Crystal record: KLiSO4 (F-43m)

KLiSO4 was modelled from CsLiSO4 (F-43m) by replacing Cs by K.

We optimised the atoms and lattice with plane-wave HSE06 in VASP, keeping the symmetry. We then ran rSCAN (GPAW) on the result. For comparison we relaxed it with r2SCAN (VASP) and the machine-learned potential MACE-MPA-0.

Computing times, on virtual CPUs of a shared Intel Xeon server
Method | k-points | One run
HSE06 (VASP) | 4×4×4 | not given
r2SCAN (VASP) | 6×6×6 | not given
rSCAN (GPAW) | 6×6×6 | 3.5 min on 2 CPUs
B1WC (VASP) | 3×3×3 | not given
HSE06+BSE (VASP) | 7×7×7 | not given
MACE-MPA-0 | n/a | under 1 s on 1 CPU
One run is the wall time to compute the 7-atom cell from scratch, at fixed geometry with those k-points, plus any analysis of its bands, orbitals and charges, which differs between methods. Semilocal runs correct the energies, forces and stresses of HSE06 (VASP) for a coarse k-mesh, and a single run's time leaves them out. The time of a method with +BSE in its name includes its semilocal bands and screening, but not the run whose gap it borrows.

A machine-learned potential finds that this structure, once disturbed, distorts and gains at least 23 meV per atom. The formation energy's elemental references include the S8 molecule.

The crystal is cubic (F-43m). Its primitive cell in POSCAR format:
KLiSO4
1.0
0 3.8232 3.8232
3.8232 0 3.8232
3.8232 3.8232 0
Li O S K
1 4 1 1
Direct
0.75 0.75 0.75
0.6103 0.169 0.6103
0.6103 0.6103 0.169
0.6103 0.6103 0.6103
0.169 0.6103 0.6103
0.5 0.5 0.5
0 0 0

Band gap (eV): HSE06 gives 6.57, r2SCAN gives 5.53, rSCAN gives 5.48
Formation energy (eV/atom): HSE06 gives −2.016, r2SCAN gives −2.061, MACE-MPA-0 gives −2.018
Volume per atom (Å³): HSE06 gives 15.97, r2SCAN gives 15.79, MACE-MPA-0 gives 16.69
Bulk modulus (GPa): MACE-MPA-0 gives 45
Harmonic-mean electron mass (m_e): r2SCAN gives 0.642
Shear modulus (GPa): MACE-MPA-0 gives 10
Highest TO phonon at Γ (cm⁻¹): MACE-MPA-0 gives 1082

In HSE06 the gap is nearly direct; the valence edge is mainly O p; the conduction edge is mainly O s and K s. Excitons were added by the Bethe-Salpeter equation (HSE06+BSE, in VASP), on PBEsol bands moved rigidly to the gap of HSE06. In tests, such excitons' binding energies lay up to 35% above those of published calculations. The ions are held still. In a polar crystal their screening weakens the real binding, at times severalfold if it is well under 1 eV. The equation's k-mesh and limited bands can put its refractive index 5% off, or 10% near the absorption edge. HSE06's gap is often 1 to 3 eV too narrow in a wide-gap crystal, and about 1 eV in a thin film, which puts the excitons too low by as much, and an index up to 15% too high. In HSE06+BSE, the lowest direct exciton's binding energy is 1.49 eV and the mean refractive index at 589 nm is 1.53. The binding energy counts from the smallest direct gap, and that exciton is dark or weak.

At 0 K, PBEsol in the program Quantum ESPRESSO finds it unstable, with imaginary vibration at the zone centre (down to 119i cm⁻¹).